Relaxed structures: C2H9N11O8

Hydrostatic pressure was applied to C2H9N11O8. The atoms and the lattice relaxed at each pressure.

C2H9N11O8 (C2/c), relaxed in r2SCAN+D3(BJ) (our DFT code) (doubtful: two programs disagree under rVV10):
{"group": "C2/c", "cell": {"a": 11.601, "b": 8.091, "c": 12.663, "beta": 115.03}, "sites": [["C", "8f", 0.1178, 0.3473, 0.2901], ["H", "4e", 0, 0.1494, 0.25], ["H", "8f", 0.0662, 0.4319, 0.7008], ["H", "8f", 0.1959, 0.2093, 0.6297], ["H", "8f", 0.2033, 0.1432, 0.3864], ["H", "8f", 0.2215, 0.4488, 0.8071], ["N", "4e", 0, 0.2753, 0.25], ["N", "8f", 0.0223, 0.2694, 0.9142], ["N", "8f", 0.0259, 0.1037, 0.9006], ["N", "8f", 0.1206, 0.34, 0.0094], ["N", "8f", 0.1341, 0.4995, 0.7653], ["N", "8f", 0.215, 0.2525, 0.3533], ["O", "8f", 0.0732, 0.0514, 0.6805], ["O", "8f", 0.1163, 0.0135, 0.9571], ["O", "8f", 0.1219, 0.4913, 0.0002], ["O", "8f", 0.1929, 0.2634, 0.0951]]}

C2H9N11O8 (C2/c), relaxed in rVV10 (our DFT code) (doubtful: two programs disagree under rVV10):
{"group": "C2/c", "cell": {"a": 11.656, "b": 8.122, "c": 12.767, "beta": 114.86}, "sites": [["C", "8f", 0.1181, 0.3499, 0.2907], ["H", "4e", 0, 0.1511, 0.25], ["H", "8f", 0.0677, 0.4285, 0.7011], ["H", "8f", 0.1952, 0.2078, 0.6287], ["H", "8f", 0.2032, 0.1452, 0.388], ["H", "8f", 0.2224, 0.4445, 0.8091], ["N", "4e", 0, 0.2777, 0.25], ["N", "8f", 0.0218, 0.2692, 0.9151], ["N", "8f", 0.0268, 0.1021, 0.9014], ["N", "8f", 0.1207, 0.341, 0.011], ["N", "8f", 0.135, 0.4961, 0.7663], ["N", "8f", 0.2153, 0.2545, 0.3542], ["O", "8f", 0.0727, 0.0484, 0.6803], ["O", "8f", 0.1188, 0.0119, 0.9583], ["O", "8f", 0.1221, 0.4938, 0.0012], ["O", "8f", 0.1932, 0.2641, 0.0976]]}

C2H9N11O8 (C2/c), relaxed in vdW-DF3-opt2 (Quantum ESPRESSO):
{"group": "C2/c", "cell": {"a": 11.608, "b": 8.089, "c": 12.665, "beta": 114.38}, "sites": [["C", "8f", 0.1177, 0.3502, 0.2897], ["H", "4e", 0, 0.1492, 0.25], ["H", "8f", 0.066, 0.4266, 0.6988], ["H", "8f", 0.1948, 0.2059, 0.6312], ["H", "8f", 0.2035, 0.1446, 0.3879], ["H", "8f", 0.2223, 0.4433, 0.8072], ["N", "4e", 0, 0.2774, 0.25], ["N", "8f", 0.023, 0.2707, 0.9148], ["N", "8f", 0.0269, 0.1035, 0.9012], ["N", "8f", 0.1211, 0.3423, 0.01], ["N", "8f", 0.1341, 0.4955, 0.7646], ["N", "8f", 0.2151, 0.255, 0.3527], ["O", "8f", 0.0725, 0.0508, 0.6803], ["O", "8f", 0.1177, 0.0125, 0.9581], ["O", "8f", 0.1223, 0.4954, 0.0003], ["O", "8f", 0.1935, 0.2649, 0.0961]]}

C2H9N11O8 (C2/c), relaxed in HSE06+D3(BJ) (our DFT code):
{"group": "C2/c", "cell": {"a": 11.828, "b": 8.022, "c": 13.145, "beta": 116.1}, "sites": [["C", "8f", 0.1162, 0.35, 0.2906], ["H", "4e", 0, 0.151, 0.25], ["H", "8f", 0.0655, 0.4289, 0.7022], ["H", "8f", 0.1997, 0.2074, 0.6286], ["H", "8f", 0.2005, 0.1451, 0.3853], ["H", "8f", 0.2185, 0.4446, 0.8083], ["N", "4e", 0, 0.2777, 0.25], ["N", "8f", 0.0216, 0.2709, 0.9137], ["N", "8f", 0.0252, 0.1058, 0.8989], ["N", "8f", 0.1164, 0.3395, 0.0079], ["N", "8f", 0.1322, 0.4961, 0.7667], ["N", "8f", 0.2121, 0.2548, 0.3532], ["O", "8f", 0.072, 0.0534, 0.6799], ["O", "8f", 0.1151, 0.0164, 0.9528], ["O", "8f", 0.1219, 0.4904, 0.9999], ["O", "8f", 0.1821, 0.2611, 0.0922]]}

C2H9N11O8 (C2/c), at 0.5 GPa, relaxed in r2SCAN+D3(BJ) (our DFT code) (doubtful: two programs disagree under rVV10):
{"group": "C2/c", "cell": {"a": 11.515, "b": 8.084, "c": 12.484, "beta": 114.82}, "sites": [["C", "8f", 0.1184, 0.3466, 0.2904], ["H", "4e", 0, 0.1487, 0.25], ["H", "8f", 0.0666, 0.4321, 0.7005], ["H", "8f", 0.1944, 0.2106, 0.6292], ["H", "8f", 0.2041, 0.1419, 0.3872], ["H", "8f", 0.223, 0.4497, 0.8075], ["N", "4e", 0, 0.2746, 0.25], ["N", "8f", 0.0222, 0.2689, 0.9142], ["N", "8f", 0.0256, 0.1032, 0.9007], ["N", "8f", 0.1213, 0.3398, 0.0099], ["N", "8f", 0.1349, 0.4998, 0.2653], ["N", "8f", 0.216, 0.2516, 0.3541], ["O", "8f", 0.074, 0.051, 0.6814], ["O", "8f", 0.116, 0.0126, 0.9581], ["O", "8f", 0.1219, 0.4912, 0.0007], ["O", "8f", 0.1952, 0.2634, 0.0961]]}

C2H9N11O8 (C2/c), at 0.5 GPa, relaxed in rVV10 (our DFT code) (doubtful: two programs disagree under rVV10):
{"group": "C2/c", "cell": {"a": 11.572, "b": 8.113, "c": 12.586, "beta": 114.54}, "sites": [["C", "8f", 0.1186, 0.3493, 0.2906], ["H", "4e", 0, 0.1503, 0.25], ["H", "8f", 0.0678, 0.4286, 0.7004], ["H", "8f", 0.1939, 0.2084, 0.6289], ["H", "8f", 0.2041, 0.1443, 0.3886], ["H", "8f", 0.2235, 0.4452, 0.8085], ["N", "4e", 0, 0.277, 0.25], ["N", "8f", 0.022, 0.269, 0.9153], ["N", "8f", 0.0266, 0.1018, 0.9015], ["N", "8f", 0.1217, 0.341, 0.0114], ["N", "8f", 0.1356, 0.4967, 0.7657], ["N", "8f", 0.2162, 0.2538, 0.3545], ["O", "8f", 0.0734, 0.0485, 0.6811], ["O", "8f", 0.1183, 0.0108, 0.959], ["O", "8f", 0.1224, 0.4941, 0.0016], ["O", "8f", 0.1958, 0.2642, 0.0983]]}

C2H9N11O8 (C2/c), at 0.5 GPa, relaxed in HSE06+D3(BJ) (our DFT code):
{"group": "C2/c", "cell": {"a": 11.699, "b": 8.013, "c": 12.901, "beta": 115.56}, "sites": [["C", "8f", 0.1169, 0.3493, 0.2904], ["H", "4e", 0, 0.1501, 0.25], ["H", "8f", 0.0659, 0.4289, 0.7015], ["H", "8f", 0.198, 0.2079, 0.6289], ["H", "8f", 0.2016, 0.144, 0.3859], ["H", "8f", 0.22, 0.4454, 0.8077], ["N", "4e", 0, 0.2769, 0.25], ["N", "8f", 0.0219, 0.2705, 0.9141], ["N", "8f", 0.0249, 0.1053, 0.8992], ["N", "8f", 0.1177, 0.3395, 0.0087], ["N", "8f", 0.1331, 0.4967, 0.7661], ["N", "8f", 0.2133, 0.254, 0.3534], ["O", "8f", 0.0728, 0.0535, 0.6805], ["O", "8f", 0.1145, 0.0149, 0.9539], ["O", "8f", 0.1224, 0.4905, 0.0006], ["O", "8f", 0.1854, 0.2612, 0.0935]]}

C2H9N11O8 (C2/c), at 1 GPa, relaxed in r2SCAN+D3(BJ) (our DFT code) (doubtful: two programs disagree under rVV10):
{"group": "C2/c", "cell": {"a": 11.442, "b": 8.074, "c": 12.335, "beta": 114.61}, "sites": [["C", "8f", 0.1189, 0.3462, 0.2904], ["H", "4e", 0, 0.148, 0.25], ["H", "8f", 0.0668, 0.4321, 0.7001], ["H", "8f", 0.1932, 0.2112, 0.629], ["H", "8f", 0.2049, 0.141, 0.3878], ["H", "8f", 0.224, 0.45, 0.8074], ["N", "4e", 0, 0.2741, 0.25], ["N", "8f", 0.0224, 0.2687, 0.9143], ["N", "8f", 0.0256, 0.1029, 0.9007], ["N", "8f", 0.122, 0.3399, 0.0104], ["N", "8f", 0.1356, 0.4995, 0.265], ["N", "8f", 0.2169, 0.251, 0.3545], ["O", "8f", 0.0744, 0.0508, 0.682], ["O", "8f", 0.1161, 0.0118, 0.9588], ["O", "8f", 0.1221, 0.4915, 0.0012], ["O", "8f", 0.1971, 0.2635, 0.097]]}

C2H9N11O8 (C2/c), at 1 GPa, relaxed in rVV10 (our DFT code) (doubtful: two programs disagree under rVV10):
{"group": "C2/c", "cell": {"a": 11.5, "b": 8.105, "c": 12.438, "beta": 114.34}, "sites": [["C", "8f", 0.1191, 0.3489, 0.2908], ["H", "4e", 0, 0.1498, 0.25], ["H", "8f", 0.0682, 0.4285, 0.7002], ["H", "8f", 0.1927, 0.2091, 0.6285], ["H", "8f", 0.2047, 0.1433, 0.3892], ["H", "8f", 0.2247, 0.4457, 0.8086], ["N", "4e", 0, 0.2766, 0.25], ["N", "8f", 0.0219, 0.2687, 0.9152], ["N", "8f", 0.0264, 0.1014, 0.9015], ["N", "8f", 0.1223, 0.341, 0.0117], ["N", "8f", 0.1363, 0.497, 0.7656], ["N", "8f", 0.217, 0.2532, 0.355], ["O", "8f", 0.074, 0.0482, 0.6817], ["O", "8f", 0.1182, 0.0102, 0.9597], ["O", "8f", 0.1224, 0.4942, 0.0018], ["O", "8f", 0.1977, 0.2644, 0.099]]}

C2H9N11O8 (C2/c), at 1 GPa, relaxed in HSE06+D3(BJ) (our DFT code):
{"group": "C2/c", "cell": {"a": 11.598, "b": 8.017, "c": 12.674, "beta": 115.24}, "sites": [["C", "8f", 0.1175, 0.3481, 0.2904], ["H", "4e", 0, 0.149, 0.25], ["H", "8f", 0.0659, 0.4297, 0.7011], ["H", "8f", 0.1964, 0.2088, 0.6291], ["H", "8f", 0.203, 0.1425, 0.3865], ["H", "8f", 0.2212, 0.4467, 0.8078], ["N", "4e", 0, 0.2757, 0.25], ["N", "8f", 0.0226, 0.2705, 0.9142], ["N", "8f", 0.025, 0.1052, 0.8996], ["N", "8f", 0.1191, 0.3398, 0.0095], ["N", "8f", 0.1338, 0.498, 0.7658], ["N", "8f", 0.2146, 0.2529, 0.3537], ["O", "8f", 0.0734, 0.0537, 0.6809], ["O", "8f", 0.1145, 0.0143, 0.9553], ["O", "8f", 0.1228, 0.4908, 0.0013], ["O", "8f", 0.1886, 0.2618, 0.0949]]}

C2H9N11O8 (C2/c), at 1.5 GPa, relaxed in r2SCAN+D3(BJ) (our DFT code) (doubtful: two programs disagree under rVV10):
{"group": "C2/c", "cell": {"a": 11.377, "b": 8.053, "c": 12.218, "beta": 114.32}, "sites": [["C", "8f", 0.1193, 0.3465, 0.2904], ["H", "4e", 0, 0.1479, 0.25], ["H", "8f", 0.0671, 0.431, 0.6997], ["H", "8f", 0.1923, 0.2109, 0.6289], ["H", "8f", 0.2053, 0.1408, 0.3883], ["H", "8f", 0.2249, 0.4494, 0.8071], ["N", "4e", 0, 0.2743, 0.25], ["N", "8f", 0.0225, 0.2687, 0.9144], ["N", "8f", 0.0255, 0.1025, 0.9008], ["N", "8f", 0.1226, 0.3402, 0.0107], ["N", "8f", 0.1361, 0.4999, 0.7647], ["N", "8f", 0.2175, 0.2511, 0.3547], ["O", "8f", 0.0748, 0.0505, 0.6824], ["O", "8f", 0.1159, 0.011, 0.9593], ["O", "8f", 0.1222, 0.4922, 0.0013], ["O", "8f", 0.1985, 0.2638, 0.0974]]}

C2H9N11O8 (C2/c), at 1.5 GPa, relaxed in rVV10 (our DFT code) (doubtful: two programs disagree under rVV10):
{"group": "C2/c", "cell": {"a": 11.433, "b": 8.085, "c": 12.316, "beta": 113.94}, "sites": [["C", "8f", 0.1194, 0.3494, 0.2908], ["H", "4e", 0, 0.1498, 0.25], ["H", "8f", 0.0684, 0.4273, 0.6998], ["H", "8f", 0.1921, 0.2081, 0.6287], ["H", "8f", 0.2051, 0.1434, 0.3896], ["H", "8f", 0.2252, 0.4447, 0.8084], ["N", "4e", 0, 0.2769, 0.25], ["N", "8f", 0.0223, 0.269, 0.9155], ["N", "8f", 0.0266, 0.1013, 0.9017], ["N", "8f", 0.1229, 0.3415, 0.0121], ["N", "8f", 0.1367, 0.4961, 0.7654], ["N", "8f", 0.2174, 0.2536, 0.3551], ["O", "8f", 0.0741, 0.0481, 0.6817], ["O", "8f", 0.1184, 0.0096, 0.96], ["O", "8f", 0.1226, 0.4951, 0.0024], ["O", "8f", 0.199, 0.2647, 0.0995]]}

C2H9N11O8 (C2/c), at 1.5 GPa, relaxed in HSE06+D3(BJ) (our DFT code):
{"group": "C2/c", "cell": {"a": 11.516, "b": 8.0, "c": 12.526, "beta": 114.96}, "sites": [["C", "8f", 0.1181, 0.3482, 0.2905], ["H", "4e", 0, 0.1488, 0.25], ["H", "8f", 0.0664, 0.4291, 0.7005], ["H", "8f", 0.1951, 0.2091, 0.6286], ["H", "8f", 0.2035, 0.1422, 0.3874], ["H", "8f", 0.2225, 0.4467, 0.8075], ["N", "4e", 0, 0.2757, 0.25], ["N", "8f", 0.0225, 0.2698, 0.9144], ["N", "8f", 0.0249, 0.1043, 0.8998], ["N", "8f", 0.1199, 0.3397, 0.0097], ["N", "8f", 0.1346, 0.4978, 0.7654], ["N", "8f", 0.2154, 0.2527, 0.3542], ["O", "8f", 0.0739, 0.0527, 0.6815], ["O", "8f", 0.1144, 0.0129, 0.9561], ["O", "8f", 0.1226, 0.4911, 0.0012], ["O", "8f", 0.1912, 0.262, 0.0954]]}

C2H9N11O8 (C2/c), at 2 GPa, relaxed in r2SCAN+D3(BJ) (our DFT code):
{"group": "C2/c", "cell": {"a": 11.321, "b": 8.043, "c": 12.111, "beta": 114.23}, "sites": [["C", "8f", 0.1197, 0.3463, 0.2905], ["H", "4e", 0, 0.1476, 0.25], ["H", "8f", 0.0674, 0.4306, 0.6996], ["H", "8f", 0.1912, 0.2116, 0.6286], ["H", "8f", 0.2059, 0.14, 0.3886], ["H", "8f", 0.2259, 0.4496, 0.8072], ["N", "4e", 0, 0.2741, 0.25], ["N", "8f", 0.0224, 0.2683, 0.9143], ["N", "8f", 0.0255, 0.102, 0.9008], ["N", "8f", 0.1229, 0.3403, 0.0109], ["N", "8f", 0.1367, 0.5, 0.7647], ["N", "8f", 0.2182, 0.2505, 0.355], ["O", "8f", 0.0752, 0.0498, 0.6829], ["O", "8f", 0.1162, 0.0104, 0.9599], ["O", "8f", 0.1221, 0.4924, 0.0014], ["O", "8f", 0.1999, 0.2641, 0.098]]}

C2H9N11O8 (C2/c), at 2 GPa, relaxed in rVV10 (our DFT code):
{"group": "C2/c", "cell": {"a": 11.381, "b": 8.077, "c": 12.211, "beta": 113.92}, "sites": [["C", "8f", 0.1199, 0.3489, 0.2909], ["H", "4e", 0, 0.1493, 0.25], ["H", "8f", 0.0686, 0.4272, 0.6998], ["H", "8f", 0.1909, 0.2093, 0.6283], ["H", "8f", 0.2057, 0.1423, 0.39], ["H", "8f", 0.2263, 0.4453, 0.8086], ["N", "4e", 0, 0.2765, 0.25], ["N", "8f", 0.0222, 0.2686, 0.9152], ["N", "8f", 0.0264, 0.1009, 0.9016], ["N", "8f", 0.1233, 0.3416, 0.0122], ["N", "8f", 0.1374, 0.4966, 0.7654], ["N", "8f", 0.2182, 0.2527, 0.3553], ["O", "8f", 0.0747, 0.0476, 0.6825], ["O", "8f", 0.1183, 0.009, 0.9608], ["O", "8f", 0.1224, 0.4953, 0.0022], ["O", "8f", 0.2005, 0.2651, 0.1]]}

C2H9N11O8 (C2/c), at 2 GPa, relaxed in vdW-DF3-opt2 (Quantum ESPRESSO):
{"group": "C2/c", "cell": {"a": 11.334, "b": 8.061, "c": 12.092, "beta": 113.73}, "sites": [["C", "8f", 0.1198, 0.3485, 0.2905], ["H", "4e", 0, 0.147, 0.25], ["H", "8f", 0.0671, 0.4262, 0.6981], ["H", "8f", 0.1898, 0.2091, 0.6293], ["H", "8f", 0.206, 0.1408, 0.3904], ["H", "8f", 0.227, 0.4454, 0.808], ["N", "4e", 0, 0.2757, 0.25], ["N", "8f", 0.0227, 0.2694, 0.9148], ["N", "8f", 0.0263, 0.1019, 0.9014], ["N", "8f", 0.1235, 0.3423, 0.0117], ["N", "8f", 0.1369, 0.4969, 0.7645], ["N", "8f", 0.2185, 0.2524, 0.3552], ["O", "8f", 0.0749, 0.0491, 0.6829], ["O", "8f", 0.1178, 0.01, 0.961], ["O", "8f", 0.1221, 0.4958, 0.0016], ["O", "8f", 0.201, 0.2657, 0.0994]]}

C2H9N11O8 (C2/c), at 2 GPa, relaxed in HSE06+D3(BJ) (our DFT code):
{"group": "C2/c", "cell": {"a": 11.444, "b": 7.993, "c": 12.381, "beta": 114.76}, "sites": [["C", "8f", 0.1186, 0.3479, 0.2907], ["H", "4e", 0, 0.1484, 0.25], ["H", "8f", 0.0668, 0.4289, 0.7003], ["H", "8f", 0.1938, 0.2097, 0.628], ["H", "8f", 0.2041, 0.1414, 0.3881], ["H", "8f", 0.2237, 0.4471, 0.8076], ["N", "4e", 0, 0.2754, 0.25], ["N", "8f", 0.0224, 0.2694, 0.9145], ["N", "8f", 0.0249, 0.1039, 0.8999], ["N", "8f", 0.1205, 0.3399, 0.0101], ["N", "8f", 0.1353, 0.498, 0.7654], ["N", "8f", 0.2162, 0.2522, 0.3549], ["O", "8f", 0.0743, 0.0523, 0.682], ["O", "8f", 0.1145, 0.0123, 0.957], ["O", "8f", 0.1225, 0.4914, 0.0014], ["O", "8f", 0.1932, 0.2625, 0.0962]]}
